Crystal record: HfTaV4 (R-3m)

The starting structure is that of TaV2 (Fd-3m), with 1/2 of the Ta replaced by Hf in one ordered arrangement.

The geometry is from PBE (GPAW, 500 eV cutoff) under symmetry constraints. Values from the machine-learned potential PET-MAD-S 1.6 follow a separate relaxation.

Computing times, on virtual CPUs of a shared server
Method | k-points | One run
PBE (GPAW) | 7×7×7 | 6.3 min on 8 CPUs
TPSS (VASP) | 7×7×7 | not given
PET-MAD-S 1.6 | n/a | under 1 s on 1 CPU
One run is the wall time to compute the 12-atom cell from scratch, at fixed geometry with those k-points, plus any analysis of its bands, orbitals and charges, which differs between methods.

The density of states is a broadened average over interpolated bands, and can be 20% or more from the value at the Fermi level itself. The orbitals' densities at the program's own Fermi level add up to more than the PBE density of states. Two such values in three are over 10% too low, and some by half.

data_HfTaV4
_symmetry_space_group_name_H-M 'R-3m'
_symmetry_Int_Tables_number 166
_cell_length_a 5.085
_cell_length_b 5.085
_cell_length_c 25.419
_cell_angle_alpha 90
_cell_angle_beta 90
_cell_angle_gamma 120
loop_
_atom_site_label
_atom_site_fract_x
_atom_site_fract_y
_atom_site_fract_z
V1 0.1687 0.3374 0.08
V2 0 0 0.5
V3 0 0 0
Hf1 0 0 0.189
Ta1 0 0 0.3137

Property | PBE | PET-MAD-S 1.6
Formation energy (eV/atom) | −0.034 | −0.029
Volume per atom (Å³) | 15.81 | 15.62
Bulk modulus (GPa) | n/a | 135
Density of states within 0.4 eV of E_F (states/eV per atom) | 1.48 | n/a

It has no band gap in PBE, and the states at the Fermi level are mainly V d.

At 0 K, PET-MAD-S 1.6 finds no imaginary vibration in a supercell of 48 atoms.